Relaxed structures: CaPdSeO6

One point defect at a time was put into CaPdSeO6: O vacancy; H interstitial. The perfect cell has 27 atoms. Its lattice was held, and the atoms relaxed.

CaPdSeO6 (P312), relaxed in r2SCAN+D3(BJ):
{"group": "P312", "cell": {"a": 4.988, "c": 4.986}, "sites": [["Ca", "1a", 0, 0, 0], ["O", "6l", 0.3812, 0.0271, 0.7072], ["Pd", "1d", "1/3", "2/3", 0.5], ["Se", "1f", "2/3", "1/3", 0.5]]}

A neutral O vacancy in CaPdSeO6 (P312), 27-atom cell, relaxed in HSE06:
26
Lattice="-2.4838 -4.302 5.0491 4.9676 0 5.0491 -2.4838 4.302 5.0491" pbc="T T T"
O -1.029 1.552 3.543
O -0.886 -1.688 3.649
Ca -0.095 0.137 5.073
O 1.235 1.437 6.326
O 0.861 -1.523 6.449
O -1.47 -2.803 6.556
O -1.798 0.127 6.602
O 3.31 0.071 6.633
O -1.777 2.705 6.671
Se 0.09 -2.721 7.369
Se 2.445 1.45 7.498
Pd -2.479 -1.455 7.582
Pd 2.534 -1.414 7.586
Se -2.493 1.418 7.638
Pd -0.133 2.946 7.703
O 1.413 -2.808 8.533
O -0.788 -1.773 8.583
O -3.144 0.06 8.622
O 1.821 0.121 8.557
O 1.659 2.635 8.557
O -1.082 1.529 8.695
Ca 0.017 -0.021 10.099
Ca 2.476 4.182 10.059
O 0.873 -1.617 11.589
O -1.905 0.163 11.611
O 1.004 1.482 11.66

A neutral O vacancy in CaPdSeO6 (P312), 27-atom cell, relaxed in PBEsol:
26
Lattice="-2.498 -4.3267 5.0063 4.996 0 5.0063 -2.498 4.3267 5.0063" pbc="T T T"
O -1.009 1.519 3.53
O -0.85 -1.624 3.571
Ca -2.481 4.291 4.99
Ca -0.085 0.017 5.078
O 1.063 1.514 6.413
O -1.528 -2.806 6.464
O 0.803 -1.638 6.487
O -1.796 0.123 6.535
O 3.167 0.088 6.459
O -1.709 2.723 6.506
Se 0.027 -2.953 7.442
Pd -2.483 -1.456 7.534
Pd 2.497 -1.446 7.515
Se 2.481 1.456 7.472
Pd -0.031 2.97 7.504
Se -2.491 1.462 7.555
O 1.514 -2.847 8.525
O 1.835 0.118 8.534
O 1.677 2.707 8.513
O -0.846 -1.737 8.593
O -3.124 0.105 8.583
O -1.024 1.646 8.606
Ca 0.023 -0.011 9.978
O -1.836 0.112 11.343
O 0.85 -1.633 11.47
O 1.02 1.517 11.51

A neutral O vacancy in CaPdSeO6 (P312), 27-atom cell, relaxed in r2SCAN:
26
Lattice="-2.4991 -4.3286 5.0254 4.9982 0 5.0254 -2.4991 4.3286 5.0254" pbc="T T T"
O -1.03 1.539 3.54
O -0.864 -1.664 3.614
Ca -0.071 0.073 5.061
O 1.134 1.48 6.388
O -1.506 -2.831 6.505
O 0.813 -1.595 6.481
O 3.242 0.082 6.535
O -1.792 0.135 6.563
O -1.752 2.732 6.578
Se 0.053 -2.868 7.408
Se 2.462 1.459 7.48
Pd -2.488 -1.463 7.555
Pd 2.519 -1.439 7.551
Se -2.493 1.449 7.59
Pd -0.077 2.997 7.592
O 1.462 -2.86 8.53
O 1.679 2.69 8.534
O -0.822 -1.775 8.599
O -3.133 0.091 8.604
O 1.834 0.125 8.554
O -1.052 1.611 8.648
Ca 0.025 -0.009 10.026
Ca 2.505 4.255 10.021
O -1.863 0.144 11.438
O 0.856 -1.635 11.515
O 1.023 1.501 11.575

A neutral O vacancy in CaPdSeO6 (P312), 27-atom cell, relaxed in r2SCAN+D3(BJ):
26
Lattice="-2.494 -4.3197 4.9864 4.988 0 4.9864 -2.494 4.3197 4.9864" pbc="T T T"
O -1.026 1.53 3.515
O -0.858 -1.654 3.584
Ca -0.057 0.059 5.019
O -1.508 -2.824 6.447
O 0.801 -1.602 6.439
O 1.11 1.487 6.353
O -1.782 0.135 6.508
O 3.213 0.085 6.464
O -1.741 2.727 6.514
Se 0.044 -2.888 7.367
Se 2.46 1.456 7.427
Pd -2.482 -1.459 7.497
Pd 2.507 -1.44 7.49
Se -2.485 1.45 7.53
Pd -0.066 2.994 7.522
O 1.468 -2.856 8.475
O -0.827 -1.774 8.549
O -3.123 0.097 8.544
O 1.831 0.125 8.496
O 1.679 2.689 8.477
O -1.046 1.62 8.587
Ca 0.024 -0.008 9.942
Ca 2.503 4.258 9.946
O -1.852 0.14 11.329
O 0.85 -1.632 11.419
O 1.023 1.499 11.475

A neutral H interstitial in CaPdSeO6 (P312), 27-atom cell, spin-polarized, relaxed in HSE06:
28
Lattice="-2.4838 -4.302 5.0491 4.9676 0 5.0491 -2.4838 4.302 5.0491" pbc="T T T"
O -0.808 -1.663 3.486
O 1.784 0.107 3.484
O -1.014 1.592 3.517
Ca 0.086 -0.058 5.007
O -1.49 -2.774 6.517
O 0.772 -1.649 6.534
O -1.754 0.108 6.478
O -1.64 2.674 6.494
O 3.097 0.175 6.581
O 1.014 1.508 6.57
Se -0.026 -2.87 7.54
Pd -2.462 -1.401 7.512
Se -2.49 1.452 7.488
Se 2.521 1.542 7.504
Pd -0.006 2.881 7.529
Pd 2.44 -1.471 7.557
O -3.123 0.133 8.52
O -1.01 1.534 8.532
O 1.71 2.796 8.487
O 1.414 -2.829 8.565
O -0.838 -1.641 8.57
O 1.817 0.316 8.799
H 2.327 0.498 9.61
Ca 2.464 -4.269 10.079
Ca -0.166 0.037 10.083
O 1.136 1.484 11.43
O 0.839 -1.59 11.507
O -1.881 0.126 11.545

A neutral H interstitial in CaPdSeO6 (P312), 27-atom cell, spin-polarized, relaxed in PBEsol:
28
Lattice="-2.498 -4.3267 5.0063 4.996 0 5.0063 -2.498 4.3267 5.0063" pbc="T T T"
O -0.822 -1.657 3.483
O 1.796 0.101 3.477
O -1.002 1.613 3.517
Ca 0.091 -0.051 4.963
O -1.506 -2.785 6.431
O -1.788 0.106 6.36
O -1.646 2.704 6.408
O 0.789 -1.646 6.453
O 3.12 0.16 6.508
O 1.01 1.504 6.502
Pd -2.48 -1.405 7.436
Se -2.515 1.473 7.413
Se -0.026 -2.881 7.474
Pd 2.45 -1.468 7.501
Se 2.538 1.547 7.451
Pd -0.005 2.896 7.462
O 1.709 2.816 8.443
O 1.433 -2.832 8.517
O -0.851 -1.635 8.515
O -3.155 0.133 8.455
O -1.013 1.537 8.469
O 1.838 0.284 8.768
H 2.384 0.414 9.597
Ca 2.477 -4.289 9.991
Ca -0.16 0.044 9.994
O 1.12 1.525 11.302
O 0.845 -1.599 11.382
O -1.888 0.12 11.422

A neutral H interstitial in CaPdSeO6 (P312), 27-atom cell, spin-polarized, relaxed in r2SCAN:
28
Lattice="-2.4991 -4.3286 5.0254 4.9982 0 5.0254 -2.4991 4.3286 5.0254" pbc="T T T"
O -0.814 -1.665 3.487
O 1.795 0.109 3.484
O -1.017 1.599 3.518
Ca 0.084 -0.051 4.982
O -1.766 0.111 6.425
O -1.655 2.695 6.444
O -1.499 -2.791 6.47
O 0.776 -1.654 6.488
O 3.122 0.175 6.533
O 1.021 1.509 6.524
Se -0.026 -2.886 7.505
Pd 2.453 -1.474 7.524
Pd -2.477 -1.408 7.476
Se -2.51 1.466 7.451
Se 2.539 1.552 7.465
Pd -0.005 2.898 7.492
O 1.424 -2.845 8.541
O -0.841 -1.649 8.549
O -3.15 0.139 8.495
O -1.019 1.542 8.507
O 1.725 2.815 8.46
O 1.824 0.301 8.774
H 2.352 0.462 9.584
Ca 2.481 -4.294 10.031
Ca -0.162 0.041 10.034
O 0.843 -1.599 11.432
O 1.137 1.499 11.362
O -1.892 0.129 11.473

A neutral H interstitial in CaPdSeO6 (P312), 27-atom cell, spin-polarized, relaxed in r2SCAN+D3(BJ):
28
Lattice="-2.494 -4.3197 4.9864 4.988 0 4.9864 -2.494 4.3197 4.9864" pbc="T T T"
O -0.813 -1.659 3.466
O 1.793 0.108 3.463
O -1.013 1.596 3.498
Ca 0.081 -0.046 4.94
O -1.497 -2.785 6.413
O 0.773 -1.65 6.43
O -1.765 0.112 6.367
O -1.651 2.69 6.388
O 3.118 0.172 6.474
O 1.018 1.504 6.468
Se -0.026 -2.88 7.446
Pd -2.473 -1.404 7.418
Se -2.506 1.465 7.394
Se 2.535 1.546 7.408
Pd -0.005 2.891 7.433
Pd 2.448 -1.471 7.464
O -3.145 0.139 8.435
O -1.017 1.539 8.446
O 1.721 2.808 8.4
O 1.422 -2.839 8.479
O -0.839 -1.646 8.489
O 1.825 0.3 8.712
H 2.348 0.458 9.527
Ca 2.476 -4.285 9.954
Ca -0.159 0.039 9.956
O 0.842 -1.598 11.336
O 1.132 1.498 11.267
O -1.89 0.129 11.376
